Relaxed structures: NbMnRuGa

In NbMnRuGa, a fraction x of the Ga atoms was replaced by Al. Every composition used one cell of 16 atoms with 4 of these sites, and the atoms and the lattice relaxed.

Nb2Mn2Ru2AlGa (P-4m2), spin-polarized, relaxed in PBEsol (VASP):
{"group": "P-4m2", "cell": {"a": 4.268, "c": 6.037}, "sites": [["Al", "1d", 0, 0, 0.5], ["Ga", "1b", 0.5, 0.5, 0], ["Mn", "2g", 0, 0.5, 0.7496], ["Nb", "1a", 0, 0, 0], ["Nb", "1c", 0.5, 0.5, 0.5], ["Ru", "2g", 0, 0.5, 0.2524]]}

NbMnRuAl (F-43m), spin-polarized, relaxed in PBEsol (VASP):
{"group": "F-43m", "cell": {"a": 6.036}, "sites": [["Al", "4b", 0, 0, 0.5], ["Mn", "4d", 0.25, 0.25, 0.75], ["Nb", "4a", 0, 0, 0], ["Ru", "4c", 0.25, 0.25, 0.25]]}
